Ca2Al3Ge (P-6m2)

This crystal was modelled from Sr2Al3Ge (P-6m2) by replacing Sr by Ca.

We optimised the atoms and lattice with plane-wave r2SCAN in our DFT code, keeping the symmetry. For comparison we relaxed it with PBEsol (our DFT code).

Computing times, on virtual CPUs of a shared AMD EPYC server
Method | k-points | One run
r2SCAN (our DFT code) | 11×11×4 | 37 s on 1 CPU
PBEsol (our DFT code) | 11×11×4 | 30 s on 1 CPU
TASK (VASP) | 11×11×4 | not given
revTPSS (VASP) | 11×11×4 | not given
HSE06 (our DFT code) | 9×9×3 | 48 s on 4 CPUs
One run is the wall time to compute the 6-atom cell from scratch, at fixed geometry with those k-points, plus any analysis of its bands, orbitals and charges, which differs between methods.

The plasma energy is the unscreened one, from the bands' slopes on the Fermi surface, which was sampled on a fine grid of its own, and not on the k-mesh. It is not the plasmon's energy, which is shifted by transitions between bands. Among metals that have been measured, Drude fits to optical data mostly come within 10% of such values for simple and noble metals. They are up to about 40% lower for transition metals and their compounds, and lower still for strongly correlated ones. The mean over directions is a root mean square, and can be far from the value in any one direction: here the values in the basal plane and along c differ by a factor of up to 1.9. The product ρλ of resistivity and mean free path follows from the Fermi surface alone, which was sampled on a fine grid of its own, and not on the k-mesh. It assumes one mean free path λ for all electrons, and gives neither ρ nor λ by itself. The smaller it is, the less resistivity a thin film's or wire's surfaces add. As a guide to real films it is rough: among metals that have been measured, fits to resistivity against thickness match it for some, and are larger for most, at times tenfold. The mean over directions is a harmonic one, and can be far from the value in any one direction: here the values in the basal plane and along c differ by a factor of up to 3.1.

Formation energy (eV/atom): r2SCAN gives −0.370, PBEsol gives −0.309
Volume per atom (Å³): r2SCAN gives 24.18, PBEsol gives 23.38
Drude plasma energy (mean over directions), in eV: r2SCAN gives 3.79, PBEsol gives 4.10
Resistivity times mean free path, ρλ (mean over directions), in 10⁻¹⁶ Ω m²: r2SCAN gives 20.0, PBEsol gives 16.1

It has no band gap in r2SCAN. It has none in HSE06 either.

At 0 K, PBEsol finds it unstable, with imaginary vibration at the zone centre (down to 58i cm⁻¹).

The crystal is hexagonal (P-6m2). Its primitive cell in POSCAR format:
Ca2Al3Ge
1.0
4.3157 0 0
-2.1579 3.7375 0
0 0 8.9958
Al Ge Ca
3 1 2
Direct
0.3333 0.6667 0
0.3333 0.6667 0.5
0.6667 0.3333 0
0.6667 0.3333 0.5
0 0 0.2434
0 0 0.7566